Crystal record: Mg2PtPb (P63/mmc)

The starting structure is that of Mg2PtSi (P6_3/mmc), with Si replaced by Pb.

We optimised the atoms and lattice with plane-wave PBEsol in VASP, keeping the symmetry. For comparison we relaxed it with the machine-learned potential PET-OMat-S.

Computing times, on virtual CPUs of a shared server
Method | k-points | One run
PBEsol (VASP) | 9×9×4 | 2.1 min on 1 CPU
TPSS (VASP) | 9×9×4 | 3.2 min on 2 CPUs
PET-OMat-S | n/a | under 1 s on 1 CPU
One run is the wall time to compute the 8-atom cell from scratch, at fixed geometry with those k-points, plus any analysis of its bands, orbitals and charges, which differs between methods.

A machine-learned potential finds that this structure, once disturbed, distorts and gains at least 80 meV per atom. The density of states is a broadened average over interpolated bands, and can be 20% or more from the value at the Fermi level itself.

The crystal is hexagonal (P63/mmc). Its primitive cell in JSON:
{"lattice_angstrom": [[4.7265, 0.0, 0.0], [-2.3632, 4.0932, 0.0], [0.0, 0.0, 8.4266]], "species": ["Mg", "Mg", "Mg", "Mg", "Pt", "Pt", "Pb", "Pb"], "fractional": [[0.3333, 0.6667, 0.5735], [0.6667, 0.3333, 0.0735], [0.6667, 0.3333, 0.4265], [0.3333, 0.6667, 0.9265], [0.6667, 0.3333, 0.75], [0.3333, 0.6667, 0.25], [0.0, 0.0, 0.75], [0.0, 0.0, 0.25]]}

At 0 K, PET-OMat-S finds almost no stiffness against one strain.

Formation energy (eV/atom): PBEsol gives −0.386, PET-OMat-S gives −0.365
Volume per atom (Å³): PBEsol gives 20.38, PET-OMat-S gives 21.01
Density of states at E_F (states/eV per atom): PBEsol gives 0.20

It has no band gap in PBEsol. The force field EAM disagrees on the volume per atom, giving 23.12 Å³.